Monoclinic K2ThGeSeS3 from first principles

K2ThGeSeS3 was derived from K2ThSnSe4 (P2/m) by replacing 75% of the Se by S in an ordered pattern, then replacing Sn by Ge.

How was it computed?
r2SCAN: meta-GGA DFT (our DFT code), gave the structure
HSE06: hybrid DFT (our DFT code), at the r2SCAN geometry
PBEsol: plane-wave DFT (our DFT code), relaxed for itself

Computing times, on virtual CPUs of a shared AMD EPYC server
Method | k-points | One run
r2SCAN (our DFT code) | 4×6×3 | 77 s on 1 CPU
PBEsol (our DFT code) | 4×6×3 | 44 s on 1 CPU
LAK (VASP) | 4×6×3 | not given
HLE17 (VASP) | 4×6×3 | not given
HSE06 (our DFT code) | 2×3×2 | 53 s on 1 CPU
DD-r2SCANH+SOC (our DFT code) | 2×3×2 | 4.4 min on 2 CPUs
One run is the wall time to compute the 8-atom cell from scratch, at fixed geometry with those k-points, plus any analysis of its bands, orbitals and charges, which differs between methods. One run of DD-r2SCANH+SOC (our DFT code) leaves out the run for its permittivity.

A machine-learned potential finds that this structure, once disturbed, distorts and gains at least 17 meV per atom. Spin-orbit coupling is left out of the properties listed below, though the crystal holds Th. The formation energy's elemental references include the S8 molecule.

Where are the atoms?
{"space_group": "Pm (No. 6)", "abc_angstrom": [7.16, 4.202, 7.716], "angles": [90, 107.84, 90], "sites": [["K", "1a", 0.0035, 0, 0.0019], ["K", "1b", 0.4927, 0.5, 0.9897], ["S", "1a", 0.2281, 0, 0.7097], ["Se", "1a", 0.7531, 0, 0.2874], ["S", "1b", 0.2645, 0.5, 0.3048], ["S", "1b", 0.7408, 0.5, 0.699], ["Ge", "1a", 0.5083, 0, 0.4989], ["Th", "1b", 0.009, 0.5, 0.5086]]}

What does the calculation predict?
Band gap (eV): r2SCAN gives 1.96, HSE06 gives 2.30, PBEsol gives 1.53
Formation energy (eV/atom): r2SCAN gives −1.473, PBEsol gives −1.296
Volume per atom (Å³): r2SCAN gives 27.63, PBEsol gives 26.69
Harmonic-mean electron mass (m_e): r2SCAN gives 0.865, PBEsol gives 0.817

In r2SCAN the gap is indirect; the valence edge is mainly S p and Ge s; the conduction edge is mainly Th d.

What is known of its stability?
At 0 K, r2SCAN finds it unstable, with imaginary vibration at the zone centre (down to 111i cm⁻¹).